Relaxed structures: MnCr2S4

One point defect at a time was put into MnCr2S4: S vacancy; Cr-on-Mn antisite. The perfect cell has 28 atoms. Its lattice was held, and the atoms relaxed.

A neutral Cr-on-Mn antisite in MnCr2S4 (I41/amd), 28-atom cell, spin-polarized, relaxed in LDA (VASP):
{"group": "P-4m2", "cell": {"a": 6.848, "c": 9.685}, "sites": [["Cr", "1d", 0, 0, 0.5], ["Cr", "4j", 0, 0.2506, 0.1257], ["Cr", "4k", 0.2531, 0.5, 0.3759], ["Mn", "1b", 0.5, 0.5, 0], ["Mn", "2g", 0, 0.5, 0.7513], ["S", "4j", 0, 0.2336, 0.8839], ["S", "4j", 0, 0.2675, 0.3693], ["S", "4k", 0.2342, 0.5, 0.1343], ["S", "4k", 0.2647, 0.5, 0.6169]]}
